Crystal record: ZrTi5AlSb2 (Amm2)

ZrTi5AlSb2 was built from Zr6AlAs2 (P-62m) by replacing 83.3% of the Zr by Hf in an ordered pattern, then replacing Hf by Ti, then replacing As by Sb.

How was it computed?
r2SCAN: meta-GGA DFT (our DFT code), gave the structure
HSE06: hybrid DFT (our DFT code), relaxed for itself
PBEsol: plane-wave DFT (our DFT code), relaxed for itself
PET-OMAD-S: machine-learned potential, relaxed for itself

Computing times, on virtual CPUs of a shared AMD EPYC server
Method | k-points | One run
r2SCAN (our DFT code) | 6×6×9 | 2 min on 1 CPU
r2SCAN (GPAW) | 6×6×9 | not given
PBEsol (our DFT code) | 6×6×9 | 77 s on 1 CPU
r2SCAN-L (VASP) | 6×6×9 | not given
r2SCAN+SOC (our DFT code) | 6×6×9 | 3.2 min on 2 CPUs
HSE06 (our DFT code) | 6×6×9 | 80 s on 8 CPUs
PET-OMAD-S | n/a | under 1 s on 1 CPU
One run is the wall time to compute the 9-atom cell from scratch, at fixed geometry with those k-points, plus any analysis of its bands, orbitals and charges, which differs between methods.

HSE06 tends to make a metal's bands too wide and its moments too large, so a GGA is often nearer to measurement. The density of states is a broadened average over interpolated bands, and can be 20% or more from the value at the Fermi level itself.

What does the calculation predict?
Formation energy (eV/atom): r2SCAN gives −0.450, HSE06 gives −0.473, PBEsol gives −0.418, PET-OMAD-S gives −0.406
Volume per atom (Å³): r2SCAN gives 19.08, HSE06 gives 18.88, PBEsol gives 18.53, PET-OMAD-S gives 18.52
Bulk modulus (GPa): PET-OMAD-S gives 111
Density of states at E_F (states/eV per atom): r2SCAN gives 0.44, HSE06 gives 0.23, PBEsol gives 0.47

It has no band gap in r2SCAN, and the states at the Fermi level are mainly Ti d. It has none in HSE06 either.

What is known of its stability?
At 0 K, PET-OMAD-S finds no imaginary vibration in a supercell of 18 atoms.

Where are the atoms?
The crystal is orthorhombic (Amm2). Its primitive cell in POSCAR format:
ZrTi5AlSb2
1.0
7.2306 -0.025 0
-3.6369 6.2993 0
0 0 3.7778
Al Sb Ti Zr
1 2 5 1
Direct
0 0.9859 0
0.6577 0.3346 0.5
0.3423 0.6769 0.5
0 0.6061 0
0.6027 0.0016 0
0.3973 0.3989 0
0.2416 0.9963 0.5
0.7584 0.7547 0.5
0 0.245 0.5